Relaxed structures: Zn2SeTe

One point defect at a time was put into Zn2SeTe: Se vacancy (site 1 of 3); Te vacancy (site 1 of 3); Li interstitial. The perfect cell has 36 atoms. Its lattice was held, and the atoms relaxed.

Zn2SeTe (Cm), relaxed in PBEsol:
{"group": "Cm", "cell": {"a": 15.347, "b": 4.136, "c": 9.844, "beta": 105.84}, "sites": [["Se", "2a", 0.3234, 0.5, 0.5112], ["Se", "2a", 0.4289, 0, 0.2381], ["Se", "2a", 0.4833, 0, 0.8466], ["Te", "2a", 0.0962, 0, 0.5698], ["Te", "2a", 0.1503, 0, 0.1812], ["Te", "2a", 0.269, 0.5, 0.901], ["Zn", "2a", 0.0446, 0.5, 0.1066], ["Zn", "2a", 0.1058, 0.5, 0.7328], ["Zn", "2a", 0.2309, 0, 0.4533], ["Zn", "2a", 0.2828, 0, 0.0624], ["Zn", "2a", 0.3951, 0.5, 0.7672], ["Zn", "2a", 0.4396, 0.5, 0.3799]]}

A neutral Se vacancy (site 1 of 3) in Zn2SeTe (Cm), 36-atom cell, relaxed in PBEsol:
35
Lattice="-2.6941 0 9.4679 -7.6736 -6.2045 -0.0064 7.6736 -6.2045 0.0064" pbc="T T T"
Zn 4.229 -8.273 0.526
Zn -3.407 -6.277 0.482
Zn 4.266 -4.064 0.488
Zn 0.408 -10.327 0.96
Zn 0.408 -6.219 0.96
Zn 0.516 -2.068 1.639
Te 1.87 -8.273 1.654
Te -5.772 -6.136 1.727
Te 1.901 -4.205 1.734
Se -1.708 -10.312 2.22
Se -1.708 -6.234 2.22
Se -1.768 -2.068 2.325
Zn -1.943 -8.273 3.598
Zn 5.719 -6.127 3.614
Zn -1.954 -4.214 3.608
Zn 2.335 -8.273 4.239
Zn -5.4 -6.242 4.36
Zn 2.274 -4.098 4.367
Se 3.566 -6.192 4.823
Se -4.108 -4.148 4.816
Se -4.072 -8.273 4.865
Te -0.027 -8.273 5.376
Te -7.819 -6.299 5.478
Te -0.145 -4.042 5.484
Zn -0.265 -10.334 6.943
Zn -0.265 -6.211 6.943
Zn -1.477 -2.068 6.884
Zn 4.237 -6.421 7.2
Zn -3.437 -3.92 7.194
Zn -3.765 -8.273 7.334
Se -2.495 -10.379 7.981
Se -2.495 -6.166 7.981
Te -6.208 -8.273 8.339
Te 1.879 -6.217 8.48
Te -5.794 -4.124 8.474

A neutral Te vacancy (site 1 of 3) in Zn2SeTe (Cm), 36-atom cell, relaxed in PBEsol:
35
Lattice="-2.6941 0 9.4679 -7.6736 -6.2045 -0.0064 7.6736 -6.2045 0.0064" pbc="T T T"
Zn 3.975 -7.646 0.262
Zn 3.975 -4.763 0.262
Zn -3.529 -6.204 0.551
Zn 0.346 -10.348 1.042
Zn 0.346 -2.061 1.042
Zn 0.286 -6.204 1.093
Te 1.788 -8.247 1.709
Te -5.874 -6.204 1.708
Te 1.788 -4.162 1.709
Se -1.87 -10.394 2.109
Se -1.87 -2.015 2.109
Se -1.823 -6.204 2.297
Zn 5.764 -6.204 3.52
Zn -1.962 -8.314 3.606
Zn -1.962 -4.095 3.606
Zn 2.282 -8.288 4.311
Zn -5.319 -6.204 4.277
Zn 2.282 -4.121 4.311
Se 3.592 -6.204 4.801
Se -4.092 -8.284 4.866
Se -4.092 -4.125 4.866
Te -7.724 -6.204 5.379
Te -0.045 -8.141 5.517
Te -0.045 -4.268 5.517
Zn -0.263 -10.31 6.924
Zn -0.263 -2.099 6.924
Zn 4.517 -6.204 7.012
Zn -3.703 -8.25 7.299
Zn -3.703 -4.159 7.299
Zn -0.025 -6.204 7.522
Se -2.499 -10.326 8.019
Se -2.499 -2.083 8.019
Se -2.497 -6.204 8.086
Te -5.974 -8.451 8.614
Te -5.974 -3.958 8.614

A neutral Li interstitial in Zn2SeTe (Cm), 36-atom cell, relaxed in PBEsol:
37
Lattice="-2.6941 0 9.4679 -7.6736 -6.2045 -0.0064 7.6736 -6.2045 0.0064" pbc="T T T"
Zn 4.155 -8.255 0.617
Zn -3.525 -6.204 0.588
Zn 4.155 -4.154 0.617
Zn 0.398 -6.204 0.861
Zn 0.38 -10.346 1.015
Zn 0.38 -2.063 1.015
Te 1.797 -8.267 1.746
Te -5.865 -6.204 1.729
Te 1.797 -4.142 1.746
Se -1.695 -6.204 2.245
Se -1.741 -10.35 2.256
Se -1.741 -2.059 2.256
Zn -1.956 -8.288 3.578
Li 0.696 -6.204 3.595
Zn 5.672 -6.204 3.593
Zn -1.956 -4.121 3.578
Zn -5.364 -6.204 4.309
Zn 2.377 -8.365 4.352
Zn 2.377 -4.044 4.352
Se 3.529 -6.204 4.841
Se -4.063 -8.227 4.855
Se -4.063 -4.182 4.855
Te -0.06 -8.309 5.398
Te -7.76 -6.204 5.367
Te -0.06 -4.1 5.398
Zn -0.327 -6.204 6.914
Zn -0.346 -10.397 6.978
Zn -0.346 -2.012 6.978
Zn -3.675 -8.293 7.272
Zn 3.989 -6.204 7.266
Zn -3.675 -4.116 7.272
Se -2.533 -6.204 7.935
Se -2.536 -10.347 8.025
Se -2.536 -2.062 8.025
Te -5.97 -8.285 8.549
Te 1.687 -6.204 8.538
Te -5.97 -4.124 8.549
